PbTaGe2 (Pmm2)

PbTaGe2 was modelled from SnSiGe2 (Pmm2; itself made from Ge by substitution) by replacing Sn by Pb, then replacing Si by Ta.

PBEsol: plane-wave DFT (VASP), gave the structure
PET-OMAD-S: machine-learned potential, relaxed for itself
r2SCAN: meta-GGA DFT (GPAW), at the PBEsol geometry

Computing times, on virtual CPUs of a shared server
Method | k-points | One run
PBEsol (VASP) | 9×9×7 | not given
r2SCAN (GPAW) | 9×9×7 | 2.3 min on 4 CPUs
PET-OMAD-S | n/a | under 1 s on 1 CPU
One run is the wall time to compute the 4-atom cell from scratch, at fixed geometry with those k-points, plus any analysis of its bands, orbitals and charges, which differs between methods.

The cell's proportions changed by 79% as it relaxed. A machine-learned potential finds that this structure, once disturbed, distorts and gains at least 501 meV per atom. The density of states is a broadened average over interpolated bands, and can be 20% or more from the value at the Fermi level itself. The Fermi velocity is from interpolated bands, which at times puts it 10 to 20% too low.

The crystal is orthorhombic (Pmm2). Its primitive cell in extended XYZ format, in Å:
4
Lattice="4.5862 0 0 0 2.9275 0 0 0 7.4815" pbc="T T T"
Ta 2.293 1.464 4.201
Ge 0 0 0.018
Ge 0 1.464 5.331
Pb 2.293 0 1.673

At 0 K, PBEsol finds it unstable, with imaginary vibration at the zone centre (down to 78i cm⁻¹). In PBEsol it is unstable against its elements.

Property | Method and value
Formation energy (eV/atom) | PBEsol gives 0.659, PET-OMAD-S gives 0.685
Volume per atom (Å³) | PBEsol gives 25.11, PET-OMAD-S gives 25.03
Density of states at E_F (states/eV per atom) | PBEsol gives 0.40, r2SCAN gives 0.36
Highest phonon at Γ (cm⁻¹) | PBEsol gives 255, PET-OMAD-S gives 264
Mean Fermi velocity (10⁵ m/s) | PBEsol gives 3.5, r2SCAN gives 4.0

It has no band gap in PBEsol, and the states at the Fermi level are mainly Ta d. With 12×12×9 k-points in place of 9×9×7, PBEsol gives a density of states at E_F of 0.45 states/eV per atom. RPBE in the program GPAW disagrees on the volume per atom, giving 26.97 Å³.